Computed properties of W3Ni2Al4 (C222)

This crystal was derived from W3Cu2Al4 (C222; itself made from WAl2 by substitution) by replacing Cu by Ni.

PBEsol: plane-wave DFT (VASP), gave the structure
MACE-MPA-0: machine-learned potential, relaxed for itself

Computing times, on virtual CPUs of a shared server
Method | k-points | One run
PBEsol (VASP) | 7×7×4 | 3.2 min on 1 CPU
MACE-MPA-0 | n/a | under 1 s on 1 CPU
One run is the wall time to compute the 9-atom cell from scratch, at fixed geometry with those k-points, plus any analysis of its bands, orbitals and charges, which differs between methods.

A machine-learned potential finds that this structure, once disturbed, distorts and gains at least 136 meV per atom. The density of states is a broadened average over interpolated bands, and can be 20% or more from the value at the Fermi level itself. The properties listed below are for a state with no moment on Ni.

The crystal is orthorhombic, C222 (No. 21), with a = 4.715 Å, b = 8.047 Å, c = 6.663 Å. Its sites are Al 8l (0.243, 0.086, 0.338); Ni 4g (0, 0.152, 0); W 2b (0, 1/2, 0), 4k (1/4, 1/4, 0.691).

Formation energy (eV/atom): PBEsol gives 0.092, MACE-MPA-0 gives 0.018
Volume per atom (Å³): PBEsol gives 14.05, MACE-MPA-0 gives 14.09
Density of states at E_F (states/eV per atom): PBEsol gives 0.74

It has no band gap in PBEsol, and the states at the Fermi level are mainly W d and Ni d. The force field EAM disagrees on the volume per atom, giving 16.02 Å³.

At 0 K, MACE-MPA-0 finds it unstable, with imaginary vibration at the zone centre (down to 83i cm⁻¹). In PBEsol it is unstable against its elements.